Relaxed structures: Cd2HgTe3

One point defect at a time was put into Cd2HgTe3: Hg-on-Te antisite (3-fold site); Te vacancy (4-fold site); Cd interstitial. The perfect cell has 24 atoms. Its lattice was held, and the atoms relaxed.

Cd2HgTe3 (C2), relaxed in r2SCAN:
{"group": "C2", "cell": {"a": 8.051, "b": 4.537, "c": 10.548, "beta": 94.63}, "sites": [["Cd", "4c", 0.2157, 0.2077, 0.3347], ["Hg", "2a", 0, 0.6756, 0], ["Te", "2b", 0, 0.4819, 0.5], ["Te", "4c", 0.2375, 0.2136, 0.8256]]}

A neutral Hg-on-Te antisite (3-fold site) in Cd2HgTe3 (C2), 24-atom cell, relaxed in r2SCAN:
24
Lattice="0 -9.0744 0 -8.0441 -4.5372 -0.3264 -0.4251 4.5372 -10.5393" pbc="T T T"
Hg -4.517 -5.285 -10.558
Hg -0.578 -2.992 -10.466
Te -6.596 -1.022 -8.998
Te -6.545 -5.572 -8.81
Te -2.494 1.211 -8.666
Te -2.536 -3.192 -8.642
Cd -5.248 -7.859 -7.749
Cd -6.051 -3.181 -7.271
Cd -2.135 -5.552 -7.095
Cd -1.985 -0.922 -6.865
Te -8.231 -6.84 -5.475
Te -4.26 -4.337 -5.388
Te -4.361 -8.981 -5.285
Te -0.327 -6.825 -5.251
Cd -6.709 -5.05 -3.994
Cd -6.435 -10.219 -3.899
Cd -2.452 -3.095 -3.557
Cd -2.533 -7.749 -3.499
Hg -5.557 -7.252 -2.419
Te -2.054 -5.47 -1.899
Te -6.094 -3.165 -1.942
Te -2.062 -0.924 -1.765
Hg -7.729 -8.189 -0.689
Hg -4.139 -5.507 -0.208

A neutral Hg-on-Te antisite (3-fold site) in Cd2HgTe3 (C2), 24-atom cell, relaxed in PBEsol:
24
Lattice="0 -8.978 0 -7.8612 -4.489 -0.2191 -0.2855 4.489 -10.2754" pbc="T T T"
Hg -4.303 -5.061 -10.341
Hg -0.421 -2.89 -10.205
Te -6.41 -5.398 -8.674
Te -6.423 -1.022 -8.736
Te -2.391 1.171 -8.465
Te -2.436 -3.191 -8.431
Cd -5.163 -7.684 -7.577
Cd -5.834 -3.126 -6.989
Cd -1.979 -5.517 -6.9
Cd -1.869 -0.937 -6.668
Te -7.906 -6.873 -5.294
Te -4.19 -8.877 -5.182
Te -4.106 -4.411 -5.186
Te -0.23 -6.792 -5.069
Cd -6.156 -10.101 -3.651
Cd -6.556 -5.06 -3.734
Cd -2.315 -3.082 -3.476
Cd -2.445 -7.653 -3.347
Hg -5.275 -7.516 -2.064
Te -1.86 -5.404 -1.76
Te -5.832 -3.212 -1.761
Te -1.893 -0.948 -1.693
Hg -7.742 -7.675 -0.587
Hg -4.027 -5.455 -0.144

A neutral Te vacancy (4-fold site) in Cd2HgTe3 (C2), 24-atom cell, relaxed in r2SCAN:
23
Lattice="0 -9.0744 0 -8.0441 -4.5372 -0.3264 -0.4251 4.5372 -10.5393" pbc="T T T"
Hg -4.21 -0.61 -10.463
Te -6.569 -5.392 -8.971
Te -6.498 -0.96 -8.99
Te -2.472 -3.298 -8.835
Te -3.093 1.153 -8.06
Cd -5.916 -7.735 -7.429
Cd -1.465 -1.006 -7.382
Cd -6.131 -3.133 -7.256
Cd -2.16 -5.452 -7.016
Te -8.077 -6.799 -5.629
Te -4.235 -4.154 -5.433
Te -0.392 -6.799 -5.236
Cd -6.309 -5.452 -3.85
Cd -2.339 -3.133 -3.61
Cd -7.004 -10.08 -3.484
Cd -2.553 -7.735 -3.437
Te -5.376 -7.921 -2.805
Te -5.997 -3.298 -2.03
Te -1.9 -5.392 -1.895
Te -1.971 -0.96 -1.876
Hg -4.259 -9.684 -0.403
Hg 0 -7.961 0
Hg 0 -3.115 0

A neutral Te vacancy (4-fold site) in Cd2HgTe3 (C2), 24-atom cell, relaxed in PBEsol:
23
Lattice="0 -8.978 0 -7.8612 -4.489 -0.2191 -0.2855 4.489 -10.2754" pbc="T T T"
Hg -4.081 -0.523 -10.218
Te -6.377 -5.359 -8.717
Te -6.359 -0.989 -8.724
Te -2.4 -3.228 -8.633
Te -2.918 1.176 -7.968
Cd -5.694 -7.679 -7.204
Cd -1.334 -0.948 -7.198
Cd -5.919 -3.128 -7.004
Cd -1.965 -5.364 -6.88
Te -7.821 -6.788 -5.393
Te -4.073 -4.236 -5.247
Te -0.326 -6.788 -5.101
Cd -6.182 -5.364 -3.615
Cd -2.228 -3.128 -3.49
Cd -6.813 -9.926 -3.296
Cd -2.452 -7.679 -3.29
Te -5.229 -7.802 -2.526
Te -5.747 -3.228 -1.861
Te -1.77 -5.359 -1.778
Te -1.788 -0.989 -1.771
Hg -4.066 -9.501 -0.277
Hg 0 -7.794 0
Hg 0 -3.138 0

A neutral Cd interstitial in Cd2HgTe3 (C2), 24-atom cell, relaxed in r2SCAN:
25
Lattice="0 -9.0744 0 -8.0441 -4.5372 -0.3264 -0.4251 4.5372 -10.5393" pbc="T T T"
Cd -4.319 0.345 -10.684
Hg -0.537 -2.967 -10.486
Te -6.543 -5.378 -8.997
Te -6.458 -0.74 -8.897
Te -2.433 1.513 -8.83
Te -2.401 -3.354 -8.563
Cd -5.942 -3.056 -7.316
Cd -2.141 -0.821 -7.261
Cd -5.894 -7.464 -7.224
Cd -0.722 -4.641 -6.772
Te -4.26 -8.905 -5.465
Te -4.222 -4.407 -5.522
Te -0.284 -1.944 -5.374
Te -0.24 2.151 -5.287
Cd -6.5 -10.12 -3.942
Cd -6.37 -5.325 -3.901
Cd -2.471 -3.062 -3.762
Cd -2.649 -7.525 -3.58
Te -6.259 -7.765 -2.422
Te -1.957 -5.276 -2.027
Te -6.063 -3.198 -1.996
Te -2.048 -0.848 -2.004
Hg -4.063 -9.927 -0.212
Hg -4.093 -7.057 -0.247
Hg -0.093 -3.023 -0.187

A neutral Cd interstitial in Cd2HgTe3 (C2), 24-atom cell, relaxed in PBEsol:
25
Lattice="0 -8.978 0 -7.8612 -4.489 -0.2191 -0.2855 4.489 -10.2754" pbc="T T T"
Hg -8.119 -2.618 -10.45
Hg -0.416 -2.772 -10.215
Te -6.38 -5.304 -8.756
Te -6.271 -0.796 -8.672
Te -2.371 1.542 -8.501
Te -2.334 -3.348 -8.35
Cd -5.658 -3.035 -7.055
Cd -5.621 -7.37 -7.046
Cd -2.097 -0.837 -7.044
Cd -0.615 -4.676 -6.597
Te -3.979 -4.501 -5.344
Te -0.206 -2.003 -5.266
Te -4.217 -8.935 -5.236
Te -0.196 1.931 -5.222
Cd -6.571 -9.973 -3.687
Cd -6.173 -5.269 -3.73
Cd -2.368 -3.025 -3.603
Cd -2.564 -7.466 -3.497
Te -6.063 -7.655 -2.197
Te -1.64 -5.296 -1.97
Te -5.859 -3.159 -1.871
Te -1.898 -0.842 -1.882
Hg -3.916 -6.879 -0.263
Hg -4.008 -9.804 -0.197
Cd -3.687 -4.102 -0.212
